Relaxed structures: YNi4Sn

In YNi4Sn, every Y atom was replaced by La, Gd, Dy or Lu. Each began in the structure of YNi4Sn, and the atoms and the lattice relaxed within its symmetry.

YNi4Sn (Cmmm), relaxed in PBEsol (our DFT code):
{"group": "Cmmm", "cell": {"a": 4.975, "b": 8.771, "c": 4.057}, "sites": [["Ni", "4f", 0.25, 0.25, 0.5], ["Ni", "4i", 0, 0.3148, 0], ["Sn", "2c", 0, 0.5, 0.5], ["Y", "2a", 0, 0, 0]]}

YNi4Sn (Cmmm), relaxed in vdW-DF3-opt1 (Quantum ESPRESSO):
{"group": "Cmmm", "cell": {"a": 4.978, "b": 8.799, "c": 4.065}, "sites": [["Ni", "4f", 0.25, 0.25, 0.5], ["Ni", "4i", 0, 0.3138, 0], ["Sn", "2c", 0, 0.5, 0.5], ["Y", "2a", 0, 0, 0]]}

YNi4Sn (Cmmm), relaxed in HSE12 (our DFT code):
{"group": "Cmmm", "cell": {"a": 5.06, "b": 8.652, "c": 4.102}, "sites": [["Ni", "4f", 0.25, 0.25, 0.5], ["Ni", "4i", 0, 0.3232, 0], ["Sn", "2c", 0, 0.5, 0.5], ["Y", "2a", 0, 0, 0]]}

YNi4Sn (Cmmm), relaxed in WC (SIESTA):
{"group": "Cmmm", "cell": {"a": 4.945, "b": 8.801, "c": 4.06}, "sites": [["Ni", "4f", 0.25, 0.25, 0.5], ["Ni", "4i", 0, 0.3129, 0], ["Sn", "2c", 0, 0.5, 0.5], ["Y", "2a", 0, 0, 0]]}

LaNi4Sn (Cmmm), relaxed in vdW-DF3-opt1 (Quantum ESPRESSO):
{"group": "Cmmm", "cell": {"a": 5.157, "b": 8.861, "c": 4.103}, "sites": [["La", "2a", 0, 0, 0], ["Ni", "4f", 0.25, 0.25, 0.5], ["Ni", "4i", 0, 0.3112, 0], ["Sn", "2c", 0, 0.5, 0.5]]}

LaNi4Sn (Cmmm), relaxed in r2SCAN (our DFT code):
{"group": "Cmmm", "cell": {"a": 5.202, "b": 8.871, "c": 4.122}, "sites": [["La", "2a", 0, 0, 0], ["Ni", "4f", 0.25, 0.25, 0.5], ["Ni", "4i", 0, 0.3122, 0], ["Sn", "2c", 0, 0.5, 0.5]]}

LaNi4Sn (Cmmm), relaxed in HSE12 (our DFT code):
{"group": "Cmmm", "cell": {"a": 5.279, "b": 8.61, "c": 4.164}, "sites": [["La", "2a", 0, 0, 0], ["Ni", "4f", 0.25, 0.25, 0.5], ["Ni", "4i", 0, 0.3206, 0], ["Sn", "2c", 0, 0.5, 0.5]]}

GdNi4Sn (Cmmm), spin-polarized, relaxed in r2SCAN (our DFT code):
{"group": "Cmmm", "cell": {"a": 5.039, "b": 8.821, "c": 4.083}, "sites": [["Gd", "2a", 0, 0, 0], ["Ni", "4f", 0.25, 0.25, 0.5], ["Ni", "4i", 0, 0.3143, 0], ["Sn", "2c", 0, 0.5, 0.5]]}

GdNi4Sn (Cmmm), spin-polarized, relaxed in HSE12 (our DFT code) (doubtful):
{"group": "Cmmm", "cell": {"a": 4.944, "b": 9.158, "c": 4.304}, "sites": [["Gd", "2a", 0, 0, 0], ["Ni", "4f", 0.25, 0.25, 0.5], ["Ni", "4i", 0, 0.3171, 0], ["Sn", "2c", 0, 0.5, 0.5]]}

LuNi4Sn (Cmmm), relaxed in r2SCAN (our DFT code):
{"group": "Cmmm", "cell": {"a": 4.951, "b": 8.728, "c": 4.067}, "sites": [["Lu", "2a", 0, 0, 0], ["Ni", "4f", 0.25, 0.25, 0.5], ["Ni", "4i", 0, 0.3154, 0], ["Sn", "2c", 0, 0.5, 0.5]]}

LuNi4Sn (Cmmm), relaxed in HSE06 (our DFT code):
{"group": "Cmmm", "cell": {"a": 5.012, "b": 8.645, "c": 4.095}, "sites": [["Lu", "2a", 0, 0, 0], ["Ni", "4f", 0.25, 0.25, 0.5], ["Ni", "4i", 0, 0.322, 0], ["Sn", "2c", 0, 0.5, 0.5]]}

LuNi4Sn (Cmmm), relaxed in HSE12 (our DFT code):
{"group": "Cmmm", "cell": {"a": 5.015, "b": 8.604, "c": 4.094}, "sites": [["Lu", "2a", 0, 0, 0], ["Ni", "4f", 0.25, 0.25, 0.5], ["Ni", "4i", 0, 0.3236, 0], ["Sn", "2c", 0, 0.5, 0.5]]}

LuNi4Sn (Cmmm), relaxed in WC (SIESTA):
{"group": "Cmmm", "cell": {"a": 4.892, "b": 8.729, "c": 4.055}, "sites": [["Lu", "2a", 0, 0, 0], ["Ni", "4f", 0.25, 0.25, 0.5], ["Ni", "4i", 0, 0.3135, 0], ["Sn", "2c", 0, 0.5, 0.5]]}
